Relaxed structures: In2AlP3

The amount of Hg in In2AlP3 was varied, by putting it in place of one In atom (site 2 of 2) in cells of 24 and 12 atoms. In each cell the atoms and the lattice relaxed.

Hg substituting for In (site 2 of 2) in In2AlP3 (P3m1), 12.5% Hg, spin-polarized, relaxed in PBE (VASP):
{"group": "P3m1", "cell": {"a": 8.165, "c": 10.131}, "sites": [["Al", "1b", "1/3", "2/3", 0.0021], ["Al", "3d", 0.3322, 0.1661, 0.9997], ["Hg", "1a", 0, 0, 0.3147], ["In", "1c", "2/3", "1/3", 0.6705], ["In", "3d", 0.0021, 0.501, 0.3259], ["In", "3d", 0.167, 0.334, 0.6724], ["P", "1a", 0, 0, 0.0645], ["P", "1b", "1/3", "2/3", 0.7678], ["P", "1c", "2/3", "1/3", 0.4178], ["P", "3d", 0.1653, 0.3305, 0.4206], ["P", "3d", 0.3345, 0.1673, 0.765], ["P", "3d", 0.5001, 0.0002, 0.0705]]}

Hg substituting for In (site 2 of 2) in In2AlP3 (P3m1), 25% Hg, relaxed in PBE (VASP):
12
Lattice="2.0399 -3.5333 0 -4.0799 0 0 0 0 -20.242" pbc="T T T"
P 0 0 -17.858
In 0 -2.356 -16.931
P 0 -2.356 -14.357
In -2.04 -1.178 -13.417
P -2.04 -1.178 -10.831
Al 0 0 -10.128
P 0 0 -7.758
In 0 -2.356 -6.799
P 0 -2.356 -4.256
Hg -2.04 -1.178 -3.241
P -2.04 -1.178 -0.679
Al 0 0 -0.015
